Computed properties of LiBiTi2O6 (Pmm2)

The starting structure is that of PbTiO3 (P4mm), with Pb replaced by equal parts of Li and Bi in one ordered arrangement.

How was it computed?
The geometry is from PBE (VASP, 520 eV cutoff) under symmetry constraints. Single-point runs followed with the hybrid HSE03 (VASP) and rSCAN (GPAW). Values from the machine-learned potential SevenNet-0 follow a separate relaxation.

Computing times, on virtual CPUs of a shared server
Method | k-points | One run
PBE (VASP) | 7×3×5 | not given
rSCAN (GPAW) | 7×3×5 | 7.3 min on 2 CPUs
HSE03 (VASP) | 4×2×3 | not given
SevenNet-0 | n/a | under 1 s on 1 CPU
One run is the wall time to compute the 10-atom cell from scratch, at fixed geometry with those k-points, plus any analysis of its bands, orbitals and charges, which differs between methods.

Spin-orbit coupling is left out of the properties listed below, though the crystal holds Bi.

Where are the atoms?
The crystal is orthorhombic (Pmm2). Its primitive cell in extended XYZ format, in Å:
10
Lattice="3.7196 0 0 0 7.5878 0 0 0 4.8755" pbc="T T T"
Li 0 0 3.112
O 1.86 0 2.319
O 0 1.941 2.7
O 1.86 2.221 0.326
O 1.86 3.794 2.787
O 0 5.646 2.7
O 1.86 5.367 0.326
Ti 1.86 1.892 2.036
Ti 1.86 5.696 2.036
Bi 0 3.794 4.18

Li has 4 O at 1.98 to 2.02 Å; Ti has 5 O at 1.74 to 2.04 Å; Bi has 8 O at 2.32 to 2.64 Å.

What is known of its stability?
At 0 K, PBE finds no imaginary vibration at the zone centre, though SevenNet-0 finds it unstable against strain.

What does the calculation predict?
Band gap (eV): PBE gives 2.66, HSE03 gives 3.95, rSCAN gives 3.08
Formation energy (eV/atom): PBE gives −2.484, SevenNet-0 gives −2.504
Volume per atom (Å³): PBE gives 13.76, SevenNet-0 gives 13.70
Bulk modulus (GPa): PBE gives 65
Shear modulus (GPa): PBE gives 26
Debye temperature from elasticity (K): PBE gives 323
Highest TO phonon at Γ (cm⁻¹): PBE gives 790, SevenNet-0 gives 762

In PBE the gap is indirect; the valence edge is mainly O p; the conduction edge is mainly Ti d.